Crystal record: RbK4LiAs2 (R-3m)

This crystal was derived from RbK4CuSb2 (R-3m) by replacing Sb by As, then replacing Cu by Li.

Structure relaxed by HSE06 in the program VASP. Also run on that structure: the hybrid r2SCAN0 (VASP). Relaxed separately: r2SCAN (VASP) and the machine-learned potential MACE-MPA-0.

Computing times, on virtual CPUs of a shared Intel Xeon server
Method | k-points | One run
HSE06 (VASP) | 3×3×3 | 4.2 min on 8 CPUs
r2SCAN (VASP) | 5×5×5 | 9.6 min on 2 CPUs
LAK (VASP) | 5×5×5 | 18 min on 1 CPU
r2SCAN0 (VASP) | 3×3×3 | 3.2 min on 8 CPUs
MACE-MPA-0 | n/a | under 1 s on 1 CPU
One run is the wall time to compute the 8-atom cell from scratch, at fixed geometry with those k-points, plus any analysis of its bands, orbitals and charges, which differs between methods. Semilocal runs correct the energies, forces and stresses of HSE06 (VASP) for a coarse k-mesh, and a single run's time leaves them out.

r2SCAN0 is a global hybrid on r2SCAN. r2SCAN0 typically makes a semiconductor's gap 0.7 eV too wide. The HSE06 k-mesh is coarse, which can put its gap about 0.05 eV off.

The crystal is trigonal (R-3m). Its primitive cell in POSCAR format:
RbK4LiAs2
1.0
-2.8759 4.9813 0
2.8759 4.9813 0
-2.8759 -1.6604 -9.3105
K Li Rb As
4 1 1 2
Direct
0.1284 0.7432 0.6148
0.8716 0.2568 0.3852
0.2821 0.4358 0.1536
0.7179 0.5642 0.8464
0.5 0 0.5
0 0 0
0.4125 0.175 0.7625
0.5875 0.825 0.2375

Band gap (eV): HSE06 gives 1.04, r2SCAN gives 0.97, r2SCAN0 gives 1.93
Formation energy (eV/atom): HSE06 gives −0.422, r2SCAN gives −0.516, MACE-MPA-0 gives −0.362
Volume per atom (Å³): HSE06 gives 33.35, r2SCAN gives 32.95, MACE-MPA-0 gives 33.94
Bulk modulus (GPa): MACE-MPA-0 gives 15
Harmonic-mean electron mass (m_e): HSE06 gives 0.166, r2SCAN gives 0.182

In HSE06 the gap is indirect; the conduction edge is mainly As s and K s. Local-orbital AM05 in the program SIESTA disagrees on the band gap, giving 0.46 eV. OptB86b-vdW in the program VASP disagrees on the band gap, giving 0.47 eV.

At 0 K, MACE-MPA-0 finds no imaginary vibration in a supercell of 32 atoms.